Relaxed structures: In15FeSe16

A second Fe atom was put on In sites at different distances from the first, in Fe-doped InSe. All runs used one cell of 32 atoms, in which the atoms and the lattice relaxed.

In15FeSe16 (P3m1), spin-polarized, relaxed in r2SCAN+D3(BJ):
{"group": "P3m1", "cell": {"a": 8.026, "c": 16.901}, "sites": [["Fe", "1a", 0, 0, 0.1491], ["In", "1a", 0, 0, 0.3129], ["In", "1c", "2/3", "1/3", 0.6681], ["In", "1c", "2/3", "1/3", 0.8333], ["In", "3d", 0.0007, 0.5004, 0.3353], ["In", "3d", 0.1668, 0.3336, 0.6683], ["In", "3d", 0.167, 0.334, 0.8329], ["In", "3d", 0.5031, 0.0061, 0.1711], ["Se", "1a", 0, 0, 0.5938], ["Se", "1a", 0, 0, 0.9073], ["Se", "1c", "2/3", "1/3", 0.092], ["Se", "1c", "2/3", "1/3", 0.4094], ["Se", "3d", 0.0003, 0.5001, 0.5932], ["Se", "3d", 0.0003, 0.5001, 0.9083], ["Se", "3d", 0.1609, 0.3218, 0.4032], ["Se", "3d", 0.1624, 0.3248, 0.0991]]}

In15FeSe16 (P3m1), spin-polarized, relaxed in rVV10:
{"group": "P3m1", "cell": {"a": 8.2, "c": 16.818}, "sites": [["Fe", "1a", 0, 0, 0.1437], ["In", "1a", 0, 0, 0.3088], ["In", "1c", "2/3", "1/3", 0.6664], ["In", "1c", "2/3", "1/3", 0.8355], ["In", "3d", 0.003, 0.5015, 0.3383], ["In", "3d", 0.167, 0.3339, 0.6665], ["In", "3d", 0.1673, 0.3345, 0.8348], ["In", "3d", 0.5026, 0.0053, 0.17], ["Se", "1a", 0, 0, 0.5904], ["Se", "1a", 0, 0, 0.9103], ["Se", "1c", "2/3", "1/3", 0.0896], ["Se", "1c", "2/3", "1/3", 0.4124], ["Se", "3d", 0.0002, 0.5001, 0.5896], ["Se", "3d", 0.0005, 0.5003, 0.9122], ["Se", "3d", 0.1596, 0.3192, 0.4064], ["Se", "3d", 0.1609, 0.3219, 0.0965]]}

In7FeSe8 (P3m1), close pair, spin-polarized, relaxed in r2SCAN+D3(BJ):
{"group": "P3m1", "cell": {"a": 8.035, "c": 16.725}, "sites": [["Fe", "1a", 0, 0, 0.1715], ["Fe", "1a", 0, 0, 0.3285], ["In", "1c", "2/3", "1/3", 0.6664], ["In", "1c", "2/3", "1/3", 0.8335], ["In", "3d", 0.1663, 0.3326, 0.6669], ["In", "3d", 0.1663, 0.3326, 0.8332], ["In", "3d", 0.5069, 0.0138, 0.3318], ["In", "3d", 0.5069, 0.0138, 0.1682], ["Se", "1a", 0, 0, 0.5909], ["Se", "1a", 0, 0, 0.9091], ["Se", "1c", "2/3", "1/3", 0.0838], ["Se", "1c", "2/3", "1/3", 0.4162], ["Se", "3d", 0.0011, 0.5005, 0.9088], ["Se", "3d", 0.0011, 0.5006, 0.5912], ["Se", "3d", 0.1566, 0.3132, 0.3919], ["Se", "3d", 0.1566, 0.3132, 0.1081]]}

In7FeSe8 (P3m1), close pair, spin-polarized, relaxed in rVV10:
{"group": "P3m1", "cell": {"a": 8.196, "c": 16.672}, "sites": [["Fe", "1a", 0, 0, 0.1717], ["Fe", "1a", 0, 0, 0.3283], ["In", "1c", "2/3", "1/3", 0.6645], ["In", "1c", "2/3", "1/3", 0.8354], ["In", "3d", 0.1664, 0.3327, 0.6652], ["In", "3d", 0.1664, 0.3327, 0.8348], ["In", "3d", 0.5058, 0.0116, 0.3335], ["In", "3d", 0.5058, 0.0116, 0.1665], ["Se", "1a", 0, 0, 0.5874], ["Se", "1a", 0, 0, 0.9126], ["Se", "1c", "2/3", "1/3", 0.0813], ["Se", "1c", "2/3", "1/3", 0.4187], ["Se", "3d", 0.0015, 0.5008, 0.9126], ["Se", "3d", 0.0016, 0.5008, 0.5874], ["Se", "3d", 0.1543, 0.3086, 0.1057], ["Se", "3d", 0.1543, 0.3086, 0.3943]]}

In7FeSe8 (Pm), middle pair, spin-polarized, relaxed in r2SCAN+D3(BJ):
{"group": "Pm", "cell": {"a": 6.956, "b": 4.031, "c": 16.578, "beta": 90.14}, "sites": [["Fe", "1a", 0.3445, 0, 0.1503], ["In", "1a", 0.3353, 0, 0.3148], ["In", "1a", 0.6624, 0, 0.6674], ["In", "1a", 0.6641, 0, 0.8358], ["In", "1b", 0.1627, 0.5, 0.6675], ["In", "1b", 0.1632, 0.5, 0.8353], ["In", "1b", 0.8285, 0.5, 0.1717], ["In", "1b", 0.8346, 0.5, 0.3376], ["Se", "1a", 0.328, 0, 0.5917], ["Se", "1a", 0.3298, 0, 0.9112], ["Se", "1a", 0.6563, 0, 0.4059], ["Se", "1a", 0.6654, 0, 0.0965], ["Se", "1b", 0.1809, 0.5, 0.3989], ["Se", "1b", 0.1847, 0.5, 0.1121], ["Se", "1b", 0.8287, 0.5, 0.5915], ["Se", "1b", 0.8309, 0.5, 0.9119]]}

In7FeSe8 (Pm), middle pair, spin-polarized, relaxed in rVV10:
{"group": "Pm", "cell": {"a": 7.095, "b": 4.121, "c": 16.473, "beta": 90.56}, "sites": [["Fe", "1a", 0.3505, 0, 0.1449], ["In", "1a", 0.3297, 0, 0.3094], ["In", "1a", 0.6594, 0, 0.6658], ["In", "1a", 0.664, 0, 0.8384], ["In", "1b", 0.1603, 0.5, 0.6656], ["In", "1b", 0.1635, 0.5, 0.8373], ["In", "1b", 0.8319, 0.5, 0.1716], ["In", "1b", 0.8329, 0.5, 0.3414], ["Se", "1a", 0.3237, 0, 0.5875], ["Se", "1a", 0.3302, 0, 0.9157], ["Se", "1a", 0.6492, 0, 0.4073], ["Se", "1a", 0.6675, 0, 0.0944], ["Se", "1b", 0.1844, 0.5, 0.3994], ["Se", "1b", 0.1959, 0.5, 0.1174], ["Se", "1b", 0.8244, 0.5, 0.5876], ["Se", "1b", 0.8326, 0.5, 0.9162]]}

In7FeSe8 (Cm), far pair, spin-polarized, relaxed in r2SCAN+D3(BJ):
{"group": "Cm", "cell": {"a": 13.872, "b": 8.048, "c": 16.625, "beta": 90.23}, "sites": [["Fe", "2a", 0.3315, 0.5, 0.1442], ["Fe", "2a", 0.3317, 0, 0.3544], ["In", "2a", 0.167, 0, 0.6655], ["In", "2a", 0.1673, 0.5, 0.6659], ["In", "2a", 0.1676, 0.5, 0.8338], ["In", "2a", 0.1681, 0, 0.8335], ["In", "2a", 0.3276, 0.5, 0.3087], ["In", "2a", 0.3346, 0, 0.1921], ["In", "4b", 0.0825, 0.2512, 0.334], ["In", "4b", 0.0855, 0.244, 0.1684], ["In", "4b", 0.4176, 0.2503, 0.6662], ["In", "4b", 0.4183, 0.2496, 0.8334], ["Se", "2a", 0.1679, 0, 0.4065], ["Se", "2a", 0.1685, 0.5, 0.0954], ["Se", "2a", 0.1707, 0.5, 0.4039], ["Se", "2a", 0.1756, 0, 0.0968], ["Se", "2a", 0.3341, 0.5, 0.5902], ["Se", "2a", 0.3343, 0, 0.5905], ["Se", "2a", 0.3355, 0.5, 0.9088], ["Se", "2a", 0.3356, 0, 0.9096], ["Se", "4b", 0.0837, 0.2505, 0.5896], ["Se", "4b", 0.0853, 0.2496, 0.9101], ["Se", "4b", 0.4076, 0.2523, 0.3942], ["Se", "4b", 0.4106, 0.2521, 0.1042]]}
